Relaxed structures: BiFeO3

In BiFeO3, one Fe atom in 6 was replaced by Ge or Pb. All runs used one cell of 30 atoms, in which the atoms and the lattice relaxed.

BiFeO3 (R3c), spin-polarized, relaxed in r2SCAN (VASP):
{"group": "R3c", "cell": {"a": 5.565, "c": 13.81}, "sites": [["Bi", "6a", 0, 0, 0.0019], ["Fe", "6a", 0, 0, 0.2784], ["O", "18b", 0.0174, 0.4384, 0.0476]]}

Ge substituting for Fe in BiFeO3 (R3c), 1 in 6, spin-polarized, relaxed in PBE (VASP):
30
Lattice="-2.8153 4.8762 0 2.8153 4.8762 0 0 0 -13.9765" pbc="T T T"
Bi 0 0 -13.875
O -1.134 2.122 -13.335
O 1.545 2.833 -13.335
O -0.411 4.798 -13.335
Fe 0 6.502 -12.45
Bi 0 3.251 -11.647
O 1.128 5.363 -10.998
O -1.55 6.094 -10.998
O 0.422 8.048 -10.998
Fe 0 0 -10.118
Bi 0 6.502 -9.334
O -0.419 1.546 -8.654
O 1.686 3.74 -8.654
O -1.267 4.466 -8.654
Fe 0 3.251 -7.785
Bi 0 0 -7.005
O 1.117 2.134 -6.308
O -1.526 2.842 -6.308
O 0.409 4.776 -6.308
Fe 0 6.502 -5.536
Bi 0 3.251 -4.654
O -1.229 5.371 -3.911
O 1.594 6.003 -3.911
O -0.365 8.131 -3.911
Ge 0 0 -2.989
Bi 0 6.502 -2.306
O 0.399 1.474 -1.668
O -1.738 3.794 -1.668
O 1.339 4.485 -1.668
Fe 0 3.251 -0.769

Pb substituting for Fe in BiFeO3 (R3c), 1 in 6, spin-polarized, relaxed in PBE (VASP):
30
Lattice="-2.8508 4.9378 0 2.8508 4.9378 0 0 0 -14.43" pbc="T T T"
Bi 0 0 -14.305
O -1.12 2.118 -13.586
O 1.576 2.909 -13.586
O -0.456 4.848 -13.586
Fe 0 6.584 -12.774
Bi 0 3.292 -11.951
O 1.146 5.439 -11.287
O -1.565 6.164 -11.287
O 0.419 8.149 -11.287
Fe 0 0 -10.461
Bi 0 6.584 -9.652
O -0.416 1.572 -8.976
O 1.698 3.791 -8.976
O -1.281 4.512 -8.976
Fe 0 3.292 -8.13
Bi 0 0 -7.361
O 1.156 2.108 -6.646
O -1.603 2.882 -6.646
O 0.447 4.885 -6.646
Fe 0 6.584 -5.74
Bi 0 3.292 -5.045
O -0.924 5.385 -4.236
O 1.5 6.383 -4.236
O -0.576 7.983 -4.236
Pb 0 0 -3.211
Bi 0 6.584 -2.459
O 0.533 1.62 -1.477
O -1.714 3.666 -1.477
O 1.181 4.59 -1.477
Fe 0 3.292 -0.617

Pb substituting for Fe in BiFeO3 (R3c), 1 in 6, spin-polarized, relaxed in r2SCAN (VASP):
30
Lattice="-2.8247 4.8926 0 2.8247 4.8926 0 0 0 -14.1592" pbc="T T T"
Bi 0 0 -14.02
O -1.112 2.116 -13.353
O 1.548 2.871 -13.353
O -0.436 4.798 -13.353
Fe 0 6.523 -12.524
Bi 0 3.262 -11.714
O 1.136 5.406 -11.089
O -1.535 6.098 -11.089
O 0.399 8.066 -11.089
Fe 0 0 -10.246
Bi 0 6.523 -9.448
O -0.396 1.547 -8.814
O 1.683 3.776 -8.814
O -1.287 4.462 -8.814
Fe 0 3.262 -7.949
Bi 0 0 -7.192
O 1.141 2.117 -6.525
O -1.562 2.846 -6.525
O 0.421 4.822 -6.525
Fe 0 6.523 -5.619
Bi 0 3.262 -4.907
O -0.92 5.353 -4.155
O 1.474 6.312 -4.155
O -0.554 7.906 -4.155
Pb 0 0 -3.146
Bi 0 6.523 -2.381
O 0.508 1.589 -1.478
O -1.702 3.658 -1.478
O 1.194 4.538 -1.478
Fe 0 3.262 -0.613
